Relaxed structures: SnTi2O6

One point defect at a time was put into SnTi2O6: H interstitial; Li interstitial. The perfect cell has 36 atoms. Its lattice was held, and the atoms relaxed.

A neutral H interstitial in SnTi2O6 (C2), 36-atom cell, spin-polarized, relaxed in PBEsol:
37
Lattice="0.0362 -5.5583 6.1605 0.0362 5.5583 6.1605 -9.86 0 -0.0557" pbc="T T T"
O -8.912 -0.839 1.788
H -9.483 0 1.777
O -0.581 1.375 1.834
O -5.922 -0.781 1.963
O -3.469 1.061 2.432
Sn -9.78 -2.62 2.97
Sn -0.009 2.777 3.092
Sn -4.931 0.166 3.346
O -1.544 -1.756 3.811
O -6.151 1.434 4.182
O -9.082 -3.91 4.403
O -9.055 1.822 4.513
O -4.257 -1.068 4.676
Ti -7.441 -4.263 4.977
Ti -2.678 3.892 5.118
Ti -2.621 -1.672 5.217
Ti -7.531 1.372 5.347
O -2.882 2.242 5.79
O -7.665 -0.33 5.901
O -2.689 -3.297 6.054
O -7.013 -3.174 6.374
O -1.941 -0.491 6.406
O -2.102 4.985 6.465
O -7.257 2.51 6.765
Ti -7.195 -1.563 7.15
Ti -2.195 1.16 7.109
Ti -7.261 4.276 7.099
Ti -2.221 -4.532 7.263
O -0.67 1.828 7.722
O -5.645 -1.06 7.908
O -8.508 -1.634 8.382
O -3.382 1.1 8.467
Sn -4.862 0.123 9.233
O -6.182 1.43 9.81
O -1.452 -1.721 9.913
O -4.203 -0.993 10.685
O -7.281 -0.436 11.7

A neutral Li interstitial in SnTi2O6 (C2), 36-atom cell, spin-polarized, relaxed in PBEsol:
37
Lattice="0.0362 -5.5583 6.1605 0.0362 5.5583 6.1605 -9.86 0 -0.0557" pbc="T T T"
O -1.914 -0.166 0.208
O -5.711 -0.917 1.505
O -8.418 -1.591 2.337
O -3.603 1.166 2.356
Sn -5.091 0.112 3.034
Sn -0.115 -2.535 3.336
O -6.493 1.265 3.737
O -1.769 -1.424 3.89
O -9.24 1.706 4.486
O -9.197 -3.968 4.608
O -4.531 -0.907 4.583
Ti -7.633 1.16 5.131
Ti -2.509 4.196 5.134
Ti -7.552 -4.412 5.154
Ti -2.904 -1.4 5.24
O -7.72 -0.516 5.81
O -2.698 2.578 5.825
O -8.016 5.073 5.845
O -2.987 -3.081 5.965
O -6.953 -3.282 6.449
O -7.088 2.296 6.423
O -2.278 -0.258 6.528
Ti -7.078 -1.608 7.107
Ti -7.275 3.959 7.136
Ti -2.346 -4.163 7.229
Ti -2.287 1.415 7.193
O -5.479 -0.999 7.697
O -0.816 -3.473 7.884
O -0.763 1.876 7.982
O -3.617 1.522 8.428
O -8.228 -1.602 8.503
Sn -4.867 0.208 9.092
Sn -9.704 -2.602 9.253
O -6.38 1.083 9.918
O -0.974 -1.294 10.236
O -3.968 -0.842 10.465
Li -0.055 -0.06 11.538
